Computed properties of PdAuSn6 (R-3)

This crystal was derived from NiAuSn6 (R-3) by replacing Ni by Pd.

We optimised the atoms and lattice with plane-wave r2SCAN in our DFT code, keeping the symmetry. For comparison we relaxed it with the hybrid HSE06 (our DFT code), PBEsol (our DFT code) and the machine-learned potential SevenNet-0.

Computing times, on virtual CPUs of a shared AMD EPYC server
Method | k-points | One run
r2SCAN (our DFT code) | 7×7×7 | 88 s on 1 CPU
r2SCAN (VASP) | 7×7×7 | not given
PBEsol (our DFT code) | 7×7×7 | 71 s on 1 CPU
rSCAN (VASP) | 7×7×7 | not given
HISS (our DFT code) | 6×6×6 | 75 s on 8 CPUs
HSE06 (our DFT code) | 6×6×6 | 83 s on 8 CPUs
SevenNet-0 | n/a | under 1 s on 1 CPU
One run is the wall time to compute the 8-atom cell from scratch, at fixed geometry with those k-points, plus any analysis of its bands, orbitals and charges, which differs between methods.

HSE06 tends to make a metal's bands too wide and its moments too large, so a GGA is often nearer to measurement. The density of states is a broadened average over interpolated bands, and can be 20% or more from the value at the Fermi level itself.

The crystal is trigonal (R-3). Its primitive cell in extended XYZ format, in Å:
8
Lattice="3.2951 1.9024 5.2903 -3.2951 1.9024 5.2903 0 -3.8049 5.2903" pbc="T T T"
Pd 0 0 0
Sn 2.449 0.277 9.268
Sn -2.449 -0.277 6.603
Sn -0.985 -2.259 9.268
Sn 0.985 2.259 6.603
Sn -1.464 1.982 9.268
Sn 1.464 -1.982 6.603
Au 0 0 7.935

Property | Method and value
Formation energy (eV/atom) | r2SCAN gives −0.057, HSE06 gives −0.103, PBEsol gives −0.176, SevenNet-0 gives −0.206
Volume per atom (Å³) | r2SCAN gives 24.87, HSE06 gives 24.66, PBEsol gives 24.30, SevenNet-0 gives 25.64
Bulk modulus (GPa) | PBEsol gives 69, SevenNet-0 gives 56
Density of states at E_F (states/eV per atom) | r2SCAN gives 0.41, HSE06 gives 0.31, PBEsol gives 0.43
Highest phonon at Γ (cm⁻¹) | PBEsol gives 188, SevenNet-0 gives 152

It has no band gap in r2SCAN. It has none in HISS or HSE06 either. r2SCAN-L in the program VASP has no result, as it failed a test of convergence.

At 0 K, PBEsol finds no imaginary vibration at the zone centre.